Relaxed structures: Co4Pt3Pd

The amount of Ga in Co4Pt3Pd was varied, by putting it in place of one Co atom (next to 4 Co, 4 Pd and 4 Pt) in cells of 32, 16 and 8 atoms. In each cell the atoms and the lattice relaxed.

Ga substituting for Co (next to 4 Co, 4 Pd and 4 Pt) in Co4Pt3Pd (P4/mmm), 6.25% Ga, spin-polarized, relaxed in PBEsol:
{"group": "I4mm", "cell": {"a": 5.332, "c": 29.224}, "sites": [["Co", "2a", 0, 0, 0.0625], ["Co", "2a", 0, 0, 0.3125], ["Co", "2a", 0, 0, 0.4374], ["Co", "2a", 0, 0, 0.5626], ["Co", "2a", 0, 0, 0.6875], ["Co", "2a", 0, 0, 0.8124], ["Co", "2a", 0, 0, 0.9374], ["Co", "4b", 0, 0.5, 0.0621], ["Co", "4b", 0, 0.5, 0.1875], ["Co", "4b", 0, 0.5, 0.3129], ["Co", "4b", 0, 0.5, 0.4374], ["Ga", "2a", 0, 0, 0.1887], ["Pd", "8c", 0.2486, 0.2486, 0.7506], ["Pt", "8c", 0.2487, 0.2487, 0.6247], ["Pt", "8c", 0.2499, 0.2499, 0.4998], ["Pt", "8c", 0.25, 0.25, 0.8747]]}

Ga substituting for Co (next to 4 Co, 4 Pd and 4 Pt) in Co4Pt3Pd (P4/mmm), 12.5% Ga, spin-polarized, relaxed in PBEsol:
16
Lattice="-2.6704 2.6704 0 -2.6704 -2.6704 0 2.6704 0 14.6475" pbc="T T T"
Co -2.67 0 1.799
Co 0 0 1.83
Pt -1.335 -1.335 3.629
Pt -1.335 1.335 3.629
Co -2.67 0 5.488
Ga 0 0 5.524
Pd -1.335 -1.335 7.359
Pd -1.335 1.335 7.359
Co -2.67 0 9.186
Co 0 0 9.157
Pt -1.335 -1.335 10.984
Pt -1.335 1.335 10.984
Co -2.67 0 12.812
Co 0 0 12.816
Pt -1.335 -1.335 14.636
Pt -1.335 1.335 14.636

Ga substituting for Co (next to 4 Co, 4 Pd and 4 Pt) in Co4Pt3Pd (P4/mmm), 25% Ga, spin-polarized, relaxed in PBEsol:
8
Lattice="2.7057 0 0 0 2.7057 0 0 0 14.4889" pbc="T T T"
Co 0 0 1.773
Pt 1.353 1.353 3.596
Ga 0 0 5.461
Pd 1.353 1.353 7.265
Co 0 0 9.095
Pt 1.353 1.353 10.867
Co 0 0 12.673
Pt 1.353 1.353 14.47
